Relaxed structures: ZrTiO4

In ZrTiO4, every Ti atom was replaced by Ge or Hf. Each began in the structure of ZrTiO4, and the atoms and the lattice relaxed within its symmetry.

ZrGeO4 (P-4m2), held on the lattice of ZrTiO4, relaxed in PBEsol (VASP):
{"group": "P-4m2", "cell": {"a": 3.483, "c": 5.146}, "sites": [["Ge", "1a", 0, 0, 0], ["O", "2g", 0, 0.5, 0.3111], ["O", "2g", 0, 0.5, 0.833], ["Zr", "1c", 0.5, 0.5, 0.5]]}
